Crystal record: K3BiO3 (P213)

The starting structure is that of K3SbO3 (P2_13), with Sb replaced by Bi.

How was it computed?
The geometry is from PBEsol (VASP, 520 eV cutoff) under symmetry constraints. Values from the machine-learned potential MACE-MPA-0 follow a separate relaxation.

Computing times, on virtual CPUs of a shared server
Method | k-points | One run
PBEsol (VASP) | 3×3×3 | not given
mBJ (VASP) | 3×3×3 | not given
HSE06@PBE (GPAW) | 2×2×2 | 7.6 min on 8 CPUs
MACE-MPA-0 | n/a | under 1 s on 1 CPU
One run is the wall time to compute the 28-atom cell from scratch, at fixed geometry with those k-points, plus any analysis of its bands, orbitals and charges, which differs between methods.

Where are the atoms?
data_K3BiO3
_symmetry_space_group_name_H-M 'P213'
_symmetry_Int_Tables_number 198
_cell_length_a 8.355
_cell_length_b 8.355
_cell_length_c 8.355
_cell_angle_alpha 90
_cell_angle_beta 90
_cell_angle_gamma 90
loop_
_atom_site_label
_atom_site_fract_x
_atom_site_fract_y
_atom_site_fract_z
O1 0.0042 0.2195 0.4286
K1 0.0261 0.0261 0.0261
K2 0.2904 0.2904 0.2904
K3 0.205 0.295 0.705
Bi1 0.0229 0.9771 0.4771

Bi has 3 O at 2.07 Å.

What does the calculation predict?
Property | Method and value
Formation energy (eV/atom) | PBEsol gives −1.424, MACE-MPA-0 gives −1.496
Bulk modulus (GPa) | PBEsol gives 20, MACE-MPA-0 gives 23
Shear modulus (GPa) | PBEsol gives 10, MACE-MPA-0 gives 11

What has been measured?
A sample of this composition has been made, with a cell that fits I-43m (Zoche et al., 1997).

What is known of its stability?
At 0 K, PBEsol finds no imaginary vibration at the zone centre.